Relaxed structures: CeFe2P2

In CeFe2P2, a fraction x of the Fe atoms was replaced by Co. Every composition used one cell of 10 atoms with 4 of these sites, and the atoms and the lattice relaxed.

CeFe2P2 (I4/mmm), relaxed in HSE06:
{"group": "I4/mmm", "cell": {"a": 3.809, "c": 9.496}, "sites": [["Ce", "2a", 0, 0, 0], ["Fe", "4d", 0, 0.5, 0.25], ["P", "4e", 0, 0, 0.3633]]}

Ce2Fe3CoP4 (C222), relaxed in r2SCAN:
{"group": "C222", "cell": {"a": 5.283, "b": 10.633, "c": 5.283}, "sites": [["Ce", "4k", 0.25, 0.25, 0.7498], ["Co", "2d", 0, 0, 0.5], ["Fe", "2a", 0, 0, 0], ["Fe", "2b", 0, 0.5, 0], ["Fe", "2c", 0, 0.5, 0.5], ["P", "8l", 0.2478, 0.3951, 0.2477]]}

Ce2Fe3CoP4 (C222), relaxed in HSE06:
{"group": "C222", "cell": {"a": 5.278, "b": 10.143, "c": 5.278}, "sites": [["Ce", "4k", 0.25, 0.25, 0.7502], ["Co", "2d", 0, 0, 0.5], ["Fe", "2a", 0, 0, 0], ["Fe", "2b", 0, 0.5, 0], ["Fe", "2c", 0, 0.5, 0.5], ["P", "8l", 0.2472, 0.3912, 0.2472]]}

CeFeCoP2 (I-4m2), relaxed in PBEsol (doubtful):
{"group": "I-4m2", "cell": {"a": 3.706, "c": 10.358}, "sites": [["Ce", "2a", 0, 0, 0], ["Co", "2d", 0, 0.5, 0.75], ["Fe", "2c", 0, 0.5, 0.25], ["P", "4e", 0, 0, 0.3623]]}

CeFeCoP2 (I-4m2), relaxed in r2SCAN:
{"group": "I-4m2", "cell": {"a": 3.688, "c": 10.979}, "sites": [["Ce", "2a", 0, 0, 0], ["Co", "2d", 0, 0.5, 0.75], ["Fe", "2c", 0, 0.5, 0.25], ["P", "4e", 0, 0, 0.3554]]}

CeFeCoP2 (I-4m2), relaxed in HSE06:
{"group": "I-4m2", "cell": {"a": 3.685, "c": 10.479}, "sites": [["Ce", "2a", 0, 0, 0], ["Co", "2d", 0, 0.5, 0.75], ["Fe", "2c", 0, 0.5, 0.25], ["P", "4e", 0, 0, 0.3592]]}

Ce2FeCo3P4 (C222), spin-polarized, relaxed in r2SCAN (doubtful):
{"group": "C222", "cell": {"a": 5.546, "b": 9.455, "c": 5.546}, "sites": [["Ce", "4k", 0.25, 0.25, 0.7508], ["Co", "2a", 0, 0, 0], ["Co", "2b", 0, 0.5, 0], ["Co", "2d", 0, 0, 0.5], ["Fe", "2c", 0, 0.5, 0.5], ["P", "8l", 0.2488, 0.3848, 0.2512]]}

CeCo2P2 (started in I4/mmm), spin-polarized, relaxed in r2SCAN (doubtful):
{"group": "Fmmm", "cell": {"a": 5.524, "b": 5.525, "c": 9.467}, "sites": [["Ce", "4a", 0, 0, 0], ["Co", "8f", 0.25, 0.25, 0.25], ["P", "8i", 0, 0, 0.3677]]}
